Relaxed structures: PbSn4S5

In PbSn4S5, every Sn atom was replaced by Mg, Ge or Cd. Each began in the structure of PbSn4S5, and the atoms and the lattice relaxed within its symmetry.

PbGe4S5 (I4/mmm), held on the lattice of PbSn4S5, relaxed in PBEsol (VASP):
{"group": "I4/mmm", "cell": {"a": 4.081, "c": 28.866}, "sites": [["Ge", "4e", 0, 0, 0.1891], ["Ge", "4e", 0, 0, 0.3935], ["Pb", "2a", 0, 0, 0], ["S", "2b", 0, 0, 0.5], ["S", "4e", 0, 0, 0.106], ["S", "4e", 0, 0, 0.3097]]}
